Y3PS2 (Immm)

The starting structure is a calculated one from the Alexandria database (agm003429157).

Method
Our DFT code relaxed the cell in PBEsol, with our DFT code's soft PAW datasets, plane waves to 420 eV, Gaussian smearing of 0.1 eV. A copy was also relaxed with the hybrid HSE06 (our DFT code) and the machine-learned potential SevenNet-l3i5.

Computing times, on virtual CPUs of a shared AMD EPYC server
Method | k-points | One run
PBEsol (our DFT code) | 10×10×10 | 38 s on 1 CPU
r2SCAN (our DFT code) | 10×10×10 | 34 s on 1 CPU
MS1 (VASP) | 10×10×10 | not given
HSE06 (our DFT code) | 8×8×8 | 35 s on 6 CPUs
SevenNet-l3i5 | n/a | under 1 s on 1 CPU
One run is the wall time to compute the 6-atom cell from scratch, at fixed geometry with those k-points, plus any analysis of its bands, orbitals and charges, which differs between methods.

The formation energy's elemental references include orthorhombic P and the S8 molecule. HSE06 tends to make a metal's bands too wide and its moments too large, so a GGA is often nearer to measurement. The density of states is a broadened average over interpolated bands, and can be 20% or more from the value at the Fermi level itself.

Properties
Property | Method and value
Formation energy (eV/atom) | PBEsol gives −2.056, HSE06 gives −2.159, SevenNet-l3i5 gives −1.953
Volume per atom (Å³) | PBEsol gives 20.93, HSE06 gives 21.48, SevenNet-l3i5 gives 21.94
Bulk modulus (GPa) | PBEsol gives 99, HSE06 gives 96, SevenNet-l3i5 gives 88
Density of states at E_F (states/eV per atom) | PBEsol gives 0.35, HSE06 gives 0.30
Shear modulus (GPa) | PBEsol gives 60, HSE06 gives 63, SevenNet-l3i5 gives 41
Debye temperature from elasticity (K) | PBEsol gives 424, HSE06 gives 436, SevenNet-l3i5 gives 356

It has no band gap in PBEsol, and the states at the Fermi level are mainly Y d. It has none in HSE06 either.

Stability
At 0 K, PBEsol finds no imaginary vibration at the zone centre.

Structure
The crystal is orthorhombic (Immm). Its primitive cell in fractional coordinates:
a, b, c = 3.901, 5.504, 6.751 Å; α, β, γ = 114.06°, 106.79°, 90°
P 0 0.5 0
S 0.3325 0.8325 0.665
S 0.6675 0.1675 0.335
Y 0 0 0
Y 0.663 0.663 0.3259
Y 0.337 0.337 0.6741